Tetragonal Cu4InAu3Sn4 from first principles

The starting structure is that of CuAuSn (I4/mmm), with 1/4 of the Au replaced by In in one ordered arrangement.

GPAW relaxed the cell in PBE, with GPAW's PBE PAW data sets, plane waves to 550 eV, Gaussian smearing of 0.1 eV. A copy was also relaxed with the machine-learned potential PET-OMAD-S.

Computing times, on virtual CPUs of a shared server
Method | k-points | One run
PBE (GPAW) | 8×8×3 | 2 min on 6 CPUs
PET-OMAD-S | n/a | under 1 s on 1 CPU
One run is the wall time to compute the 12-atom cell from scratch, at fixed geometry with those k-points, plus any analysis of its bands, orbitals and charges, which differs between methods.

The density of states is a broadened average over interpolated bands, and can be 20% or more from the value at the Fermi level itself. The k-mesh alone can make changes of about 3% in the density of states, so its trend here is hardly resolved.

Method | Formation energy (eV/atom) | Volume per atom (Å³) | Density of states within 0.4 eV of E_F (states/eV per atom)
PBE | −0.055 | 19.53 | 0.33
PET-OMAD-S | −0.072 | 18.37 | n/a

It has no band gap in PBE.

At 0 K, PET-OMAD-S finds a vibration that is very soft or unstable.

Tetragonal, P4mm (No. 99), with a = 4.287 Å, c = 12.751 Å
Cu 2c (0, 1/2, 0.9981), 2c (0, 1/2, 0.5009)
In 1a (0, 0, 0.1295)
Sn 1a (0, 0, 0.6520), 1a (0, 0, 0.3581), 1b (1/2, 1/2, 0.1493), 1b (1/2, 1/2, 0.8464)
Au 1a (0, 0, 0.8687), 1b (1/2, 1/2, 0.3689), 1b (1/2, 1/2, 0.6292)